K7In5Sb4O16 (P2)

K7In5Sb4O16 was modelled from Ag3SbO4 (P4122) by replacing 58.3% of the Ag by Na in an ordered pattern, then replacing Na by K, then replacing Ag by In.

PBEsol: plane-wave DFT, gave the structure
HSE06: hybrid DFT, at the PBEsol geometry
SevenNet-0: machine-learned potential, relaxed for itself

Computing times, on virtual CPUs of a shared AMD EPYC server
Method | k-points | One run
PBEsol | 3×3×2 | 91 s on 1 CPU
r2SCAN | 3×3×2 | 53 s on 2 CPUs
r2SCANh | 2×2×1 | 78 s on 2 CPUs
HSE06 | 3×3×2 | 2.9 min on 4 CPUs
SevenNet-0 | n/a | under 1 s on 1 CPU
One run is the wall time to compute the 32-atom cell from scratch, at fixed geometry with those k-points, plus any analysis of its bands, orbitals and charges, which differs between methods. Semilocal runs correct the energies, forces and stresses of HSE06 for a coarse k-mesh, and a single run's time leaves them out.

Spin-orbit coupling is left out of the properties listed below, though the crystal holds Sb. The HSE06 k-mesh is coarse, which can put its gap about 0.05 eV off.

Monoclinic, P2 (No. 3), with a = 7.697 Å, b = 7.941 Å, c = 9.061 Å, β = 91.7°
O 2e (0.079, 0.364, 0.701), 2e (0.323, 0.122, 0.057), 2e (0.133, 0.701, 0.764), 2e (0.316, 0.872, 0.474), 2e (0.693, 0.480, 0.028), 2e (0.528, 0.327, 0.227), 2e (0.317, 0.515, 0.521), 2e (0.517, 0.689, 0.276)
K 1a (0, 0.257, 0), 1b (0, 0.674, 1/2), 1a (0, 0.765, 0), 1c (1/2, 0.806, 0), 2e (0.227, 0.499, 0.243), 1d (1/2, 0.221, 1/2)
In 2e (0.243, 0.950, 0.707), 2e (0.214, 0.008, 0.265), 1b (0, 0.221, 1/2)
Sb 1c (1/2, 0.290, 0), 2e (0.713, 0.504, 0.253), 1d (1/2, 0.698, 1/2)

Property | PBEsol | HSE06 | SevenNet-0
Band gap (eV) | 0.62 | 1.15 | n/a
Formation energy (eV/atom) | −1.344 | n/a | −1.400
Volume per atom (Å³) | 17.30 | n/a | 18.29

In PBEsol the gap is nearly direct; the valence edge is mainly In s and O p.

At 0 K, r2SCAN in a DFT program finds a vibration that is very soft or unstable.